Crystal record: CaLaRh2Sn4 (P-1)

CaLaRh2Sn4 was modelled from CaRhSn2 (Cmcm) by replacing 50% of the Ca by La in an ordered pattern.

r2SCAN: meta-GGA DFT (our DFT code), gave the structure
HSE06: hybrid DFT (our DFT code), relaxed for itself
PBEsol: plane-wave DFT (our DFT code), relaxed for itself
PET-OMat-S: machine-learned potential, relaxed for itself

Computing times, on virtual CPUs of a shared AMD EPYC server
Method | k-points | One run
r2SCAN (our DFT code) | 6×6×6 | 4.1 min on 6 CPUs
r2SCAN (VASP) | 6×6×6 | not given
PBEsol (our DFT code) | 6×6×6 | 3.8 min on 2 CPUs
r2SCAN+D3(BJ) (our DFT code) | 6×6×6 | 1.7 min on 4 CPUs
HSE06 (our DFT code) | 6×6×6 | 2.3 min on 16 CPUs
PET-OMat-S | n/a | under 1 s on 1 CPU
One run is the wall time to compute the 16-atom cell from scratch, at fixed geometry with those k-points, plus any analysis of its bands, orbitals and charges, which differs between methods.

HSE06 tends to make a metal's bands too wide and its moments too large, so a GGA is often nearer to measurement. The density of states is a broadened average over interpolated bands, and can be 20% or more from the value at the Fermi level itself.

The crystal is triclinic (P-1). Its primitive cell in extended XYZ format, in Å:
16
Lattice="2.1984 5.5877 0.0007 -6.5954 5.5878 0.0008 4.3969 0.001 7.5094" pbc="T T T"
La -2.191 6.333 1.883
La -2.206 4.844 5.628
Ca 2.194 6.309 1.872
Ca 2.202 4.868 5.639
Rh 2.191 3.257 1.848
Rh -2.191 3.281 1.908
Rh -2.206 7.895 5.603
Rh 2.206 7.919 5.663
Sn -4.38 3.942 0.358
Sn -0.018 3.918 0.352
Sn 4.415 7.259 7.159
Sn -0.017 7.235 7.153
Sn 2.162 1.67 4.101
Sn 0.039 7.233 4.116
Sn -2.237 9.531 3.396
Sn 0.036 3.919 3.409

At 0 K, PBEsol finds no imaginary vibration at the zone centre.

Property | r2SCAN | HSE06 | PBEsol | PET-OMat-S
Formation energy (eV/atom) | −0.757 | −0.840 | −0.757 | −0.710
Volume per atom (Å³) | 23.06 | 22.73 | 22.36 | 23.47
Bulk modulus (GPa) | n/a | n/a | n/a | 67
Density of states within 0.4 eV of E_F (states/eV per atom) | 0.40 | 0.31 | 0.42 | n/a

It has no band gap in r2SCAN, and the states at the Fermi level are mainly Sn p and Rh d. It has none in HSE06 either.